Crystal record: ZrW2MoN4 (P2/m)

The starting structure is that of MoN (P6_3/mmc), with 1/2 of the Mo replaced by W and 1/4 of the Mo replaced by Zr in one ordered arrangement.

We optimised the atoms and lattice with plane-wave PBEsol in VASP, keeping the symmetry. For comparison we relaxed it with the machine-learned potential PET-OMAD-S.

Computing times, on virtual CPUs of a shared server
Method | k-points | One run
PBEsol (VASP) | 8×14×7 | 3.9 min on 2 CPUs
r2SCAN (VASP) | 8×14×7 | 2.8 min on 8 CPUs
PET-OMAD-S | n/a | under 1 s on 1 CPU
One run is the wall time to compute the 8-atom cell from scratch, at fixed geometry with those k-points, plus any analysis of its bands, orbitals and charges, which differs between methods.

A machine-learned potential finds that this structure, once disturbed, distorts and gains at least 7 meV per atom. The density of states is a broadened average over interpolated bands, and can be 20% or more from the value at the Fermi level itself. The k-mesh alone can make changes of about 3% in the density of states, so its trend here is hardly resolved.

Property | PBEsol | PET-OMAD-S
Formation energy (eV/atom) | −0.759 | −0.727
Volume per atom (Å³) | 10.36 | 10.37
Bulk modulus (GPa) | n/a | 327
Density of states at E_F (states/eV per atom) | 0.41 | n/a

It has no band gap in PBEsol, and the states at the Fermi level are mainly W d and Mo d.

At 0 K, PET-OMAD-S finds it unstable, with imaginary vibration at the zone centre (down to 180i cm⁻¹).

The crystal is monoclinic (P2/m). Its primitive cell in POSCAR format:
ZrW2MoN4
1.0
4.9795 0 0
0 2.8832 0
0.0018 0 5.7719
N Zr Mo W
4 1 1 2
Direct
0.161 0.5 0.2458
0.3285 0 0.7604
0.6715 0 0.2396
0.839 0.5 0.7542
0.5 0.5 0.5
0 0 0
0 0 0.5
0.5 0.5 0